Relaxed structures: PtNi3GeSi3

A uniaxial stress strained PtNi3GeSi3 along [100]. Positive strain is tensile. Indices refer to the conventional cell of the ordered crystal (Pm). The atoms and the rest of the lattice relaxed, so that the only stress is the imposed one.

PtNi3GeSi3 (Pm), -3% uniaxial strain along [100], relaxed in PBEsol (Quantum ESPRESSO):
{"group": "Pm", "cell": {"a": 5.107, "b": 3.492, "c": 5.751, "beta": 90.14}, "sites": [["Ge", "1b", 0.3104, 0.5, 0.8985], ["Ni", "1a", 0.0033, 0, 0.8038], ["Ni", "1a", 0.513, 0, 0.6895], ["Ni", "1b", 0.9915, 0.5, 0.194], ["Pt", "1b", 0.4958, 0.5, 0.3151], ["Si", "1a", 0.1664, 0, 0.4228], ["Si", "1a", 0.6932, 0, 0.0767], ["Si", "1b", 0.8264, 0.5, 0.5995]]}

PtNi3GeSi3 (Pm), -1.5% uniaxial strain along [100], relaxed in PBEsol (Quantum ESPRESSO):
{"group": "Pm", "cell": {"a": 5.186, "b": 3.456, "c": 5.74, "beta": 90.16}, "sites": [["Ge", "1b", 0.31, 0.5, 0.9001], ["Ni", "1a", 0.0023, 0, 0.805], ["Ni", "1a", 0.5131, 0, 0.6896], ["Ni", "1b", 0.9916, 0.5, 0.1932], ["Pt", "1b", 0.4964, 0.5, 0.3158], ["Si", "1a", 0.1675, 0, 0.4242], ["Si", "1a", 0.6925, 0, 0.0748], ["Si", "1b", 0.8266, 0.5, 0.5973]]}

PtNi3GeSi3 (Pm), +1.5% uniaxial strain along [100], relaxed in PBEsol (Quantum ESPRESSO):
{"group": "Pm", "cell": {"a": 5.344, "b": 3.392, "c": 5.735, "beta": 90.18}, "sites": [["Ge", "1b", 0.309, 0.5, 0.9036], ["Ni", "1a", 0.0001, 0, 0.8065], ["Ni", "1a", 0.5132, 0, 0.6902], ["Ni", "1b", 0.9917, 0.5, 0.1921], ["Pt", "1b", 0.4977, 0.5, 0.3167], ["Si", "1a", 0.1696, 0, 0.427], ["Si", "1a", 0.6921, 0, 0.0716], ["Si", "1b", 0.8266, 0.5, 0.5924]]}

PtNi3GeSi3 (Pm), +3% uniaxial strain along [100], relaxed in PBEsol (Quantum ESPRESSO):
{"group": "Pm", "cell": {"a": 5.423, "b": 3.36, "c": 5.727, "beta": 90.2}, "sites": [["Ge", "1b", 0.3081, 0.5, 0.905], ["Ni", "1a", 0.5137, 0, 0.6906], ["Ni", "1a", 0.999, 0, 0.8074], ["Ni", "1b", 0.9915, 0.5, 0.1915], ["Pt", "1b", 0.4983, 0.5, 0.3171], ["Si", "1a", 0.1707, 0, 0.4282], ["Si", "1a", 0.6919, 0, 0.0701], ["Si", "1b", 0.8267, 0.5, 0.59]]}

PtNi3GeSi3 (Pm), +3% uniaxial strain along [100], other dimensions held, relaxed in PBEsol (Quantum ESPRESSO):
{"group": "Pm", "cell": {"a": 5.423, "b": 3.422, "c": 5.74, "beta": 90.18}, "sites": [["Ge", "1b", 0.3075, 0.5, 0.9031], ["Ni", "1a", 0.5125, 0, 0.691], ["Ni", "1a", 0.9982, 0, 0.8058], ["Ni", "1b", 0.9925, 0.5, 0.1928], ["Pt", "1b", 0.4991, 0.5, 0.3166], ["Si", "1a", 0.1719, 0, 0.4264], ["Si", "1a", 0.6922, 0, 0.0725], ["Si", "1b", 0.826, 0.5, 0.5919]]}
